Relaxed structures: Sc5In2GaN8

One point defect at a time was put into Sc5In2GaN8: N vacancy (site 6 of 8); In-on-Sc antisite (site 3 of 5); In vacancy (site 2 of 2). The perfect cell has 32 atoms. Its lattice was held, and the atoms relaxed.

A neutral N vacancy (site 6 of 8) in Sc5In2GaN8 (Cm), 32-atom cell, relaxed in r2SCAN:
31
Lattice="-0.495 -3.2052 5.5249 0.495 -3.2052 -5.5249 10.3555 1.6026 -0.0253" pbc="T T T"
Sc 0.517 -3.203 -5.505
In 5.501 -1.68 -4.212
N 9.334 -1.6 -3.861
Sc 2.876 -3.206 -3.373
N 6.766 -3.206 -3.051
N 4.143 -1.591 -2.319
Sc 7.932 -1.613 -2.088
N 1.51 -3.204 -1.672
Ga 5.313 -3.204 -1.398
N 9.116 -3.203 -1.005
N 9.121 -0.001 -1.005
Sc 2.65 -4.753 -0.71
Sc 2.646 -1.656 -0.711
N 6.454 -4.827 -0.442
N 6.449 -1.583 -0.445
Sc 10.338 -1.606 0.007
N 3.855 -3.205 0.271
Sc 7.689 0.004 0.649
Sc 7.656 -3.211 0.657
N 1.282 -4.819 1.04
N 1.285 -1.589 1.04
In 5.01 -1.529 1.313
N 8.837 -1.606 1.661
Sc 2.438 -3.205 2.098
N 6.236 -3.206 2.41
In 10.082 -3.196 2.745
In 10.086 -0.009 2.744
N 3.648 -1.61 3.205
Sc 7.435 -1.593 3.439
N 1.039 -3.204 3.854
Ga 4.947 -3.209 3.96

A neutral N vacancy (site 6 of 8) in Sc5In2GaN8 (Cm), 32-atom cell, relaxed in PBEsol:
31
Lattice="-0.4949 -3.1924 5.5009 0.4949 -3.1924 -5.5009 10.2938 1.5962 -0.0305" pbc="T T T"
Sc 0.515 -3.19 -5.479
In 5.469 -1.677 -4.199
N 9.275 -1.593 -3.855
Sc 2.859 -3.193 -3.357
N 6.739 -3.193 -3.039
N 4.109 -1.587 -2.312
Sc 7.891 -1.605 -2.083
N 1.51 -3.192 -1.66
Ga 5.283 -3.191 -1.397
N 9.06 -3.189 -1
N 9.065 -0.002 -0.999
Sc 2.631 -4.734 -0.706
Sc 2.627 -1.649 -0.707
N 6.421 -4.808 -0.446
N 6.416 -1.576 -0.449
Sc 10.274 -1.6 0.004
N 3.822 -3.192 0.269
Sc 7.605 -3.198 0.649
Sc 7.642 0.005 0.644
N 1.28 -4.801 1.029
N 1.283 -1.581 1.029
In 4.978 -1.52 1.303
N 8.779 -1.6 1.643
Sc 2.423 -3.192 2.086
N 6.205 -3.193 2.393
In 10.021 -3.183 2.727
In 10.025 -0.009 2.727
N 3.615 -1.601 3.188
Sc 7.394 -1.588 3.421
N 1.038 -3.191 3.843
Ga 4.914 -3.196 3.946

A neutral In-on-Sc antisite (site 3 of 5) in Sc5In2GaN8 (Cm), 32-atom cell, relaxed in r2SCAN:
32
Lattice="-0.495 -3.2052 5.5249 0.495 -3.2052 -5.5249 10.3555 1.6026 -0.0253" pbc="T T T"
In 5.545 -1.603 -4.155
N 9.363 -1.602 -3.876
Sc 2.936 -3.202 -3.453
N 6.714 -3.221 -3.049
N 4.105 -1.605 -2.392
In 7.945 -1.603 -2.057
N 1.499 -3.206 -1.713
Ga 5.287 -3.198 -1.391
Ga 5.29 -0.006 -1.391
N 9.151 -3.242 -0.975
N 9.152 0.037 -0.975
Sc 2.703 -4.808 -0.707
Sc 2.699 -1.602 -0.709
N 6.478 -4.809 -0.405
N 6.41 -1.602 -0.414
Sc 0.02 -3.205 -0.007
N 3.857 -3.208 0.266
N 3.852 0.002 0.269
Sc 7.67 -3.209 0.661
Sc 7.67 0.004 0.662
N 1.269 -4.801 0.995
N 1.27 -1.61 0.995
In 5.029 -1.602 1.37
N 8.816 -1.603 1.651
Sc 2.444 -3.208 2.07
N 6.218 -3.19 2.477
In -0.232 -4.798 2.752
In -0.231 -1.612 2.751
N 3.625 -1.601 3.145
Sc 7.394 -1.602 3.447
N 1.017 -3.205 3.809
Sc -0.482 -3.205 5.517

A neutral In-on-Sc antisite (site 3 of 5) in Sc5In2GaN8 (Cm), 32-atom cell, relaxed in PBEsol:
32
Lattice="-0.4949 -3.1924 5.5009 0.4949 -3.1924 -5.5009 10.2938 1.5962 -0.0305" pbc="T T T"
In 5.514 -1.597 -4.139
N 9.309 -1.596 -3.871
Sc 2.923 -3.189 -3.442
N 6.679 -3.209 -3.036
N 4.07 -1.599 -2.386
In 7.909 -1.596 -2.046
N 1.496 -3.193 -1.701
Ga 5.254 -3.186 -1.388
Ga 5.257 -0.005 -1.388
N 9.098 -3.235 -0.964
N 9.099 0.043 -0.964
Sc 2.683 -4.789 -0.705
Sc 2.68 -1.596 -0.709
N 6.447 -4.79 -0.407
N 6.371 -1.595 -0.415
Sc 0.019 -3.192 -0.007
N 3.826 -3.195 0.261
N 3.82 0.002 0.265
Sc 7.619 -3.197 0.656
Sc 7.62 0.004 0.657
N 1.267 -4.78 0.983
N 1.268 -1.605 0.983
In 4.994 -1.596 1.361
N 8.754 -1.597 1.633
Sc 2.431 -3.196 2.057
N 6.183 -3.175 2.465
In -0.228 -4.777 2.737
In -0.226 -1.608 2.737
N 3.594 -1.594 3.129
Sc 7.353 -1.596 3.429
N 1.017 -3.192 3.796
Sc -0.481 -3.192 5.495

A neutral In vacancy (site 2 of 2) in Sc5In2GaN8 (Cm), 32-atom cell, spin-polarized, relaxed in r2SCAN:
31
Lattice="-0.495 -3.2052 5.5249 0.495 -3.2052 -5.5249 10.3555 1.6026 -0.0253" pbc="T T T"
Sc 0.496 -3.196 -5.491
N 9.313 -1.603 -3.86
Sc 3.06 -3.161 -3.48
N 6.799 -3.253 -3.011
In 0.261 -4.802 -2.766
In 10.599 -0.006 -2.796
N 4.1 -1.6 -2.346
Sc 7.811 -1.602 -2.112
N 1.501 -3.208 -1.717
Ga 5.302 -3.21 -1.387
Ga 5.298 -0.002 -1.39
N 9.121 -3.211 -0.977
N 9.114 0.005 -0.977
Sc 2.774 -4.807 -0.68
Sc 2.643 -1.603 -0.722
N 6.471 -4.808 -0.472
N 6.442 -1.604 -0.412
Sc 10.326 -1.61 -0.017
N 3.827 -3.16 0.229
N 3.827 -0.045 0.228
Sc 7.556 -3.248 0.684
Sc 7.564 0.04 0.682
N 1.272 -4.809 0.996
N 1.256 -1.602 0.989
In 5.064 -1.604 1.375
N 8.831 -1.601 1.661
Sc 2.551 -3.244 2.044
N 6.308 -3.159 2.511
N 3.646 -1.602 3.129
Sc 7.477 -1.603 3.449
N 1.01 -3.202 3.808

A neutral In vacancy (site 2 of 2) in Sc5In2GaN8 (Cm), 32-atom cell, spin-polarized, relaxed in PBEsol (doubtful):
31
Lattice="-0.4949 -3.1924 5.5009 0.4949 -3.1924 -5.5009 10.2938 1.5962 -0.0305" pbc="T T T"
Sc 0.495 -3.185 -5.467
N 9.253 -1.597 -3.853
Sc 3.056 -3.146 -3.471
N 6.776 -3.237 -3.004
In 10.538 -0.005 -2.789
N 4.067 -1.594 -2.348
Sc 7.769 -1.598 -2.109
N 1.496 -3.2 -1.705
Ga 5.269 -3.197 -1.379
Ga 5.266 0.001 -1.381
N 9.064 -3.197 -0.969
N 9.061 0.002 -0.968
Sc 2.76 -4.786 -0.675
Sc 2.64 -1.596 -0.722
N 6.444 -4.788 -0.469
N 6.408 -1.597 -0.416
Sc 10.265 -1.602 -0.021
N 3.789 -3.146 0.233
N 3.793 -0.044 0.232
Sc 7.5 -3.238 0.675
Sc 7.505 0.043 0.676
N 1.268 -4.789 0.983
N 1.249 -1.595 0.977
In 5.034 -1.598 1.369
N 8.772 -1.596 1.638
Sc 2.547 -3.232 2.027
N 6.28 -3.151 2.494
In -0.237 -1.592 2.745
N 3.616 -1.595 3.117
Sc 7.422 -1.598 3.429
N 1.004 -3.183 3.797
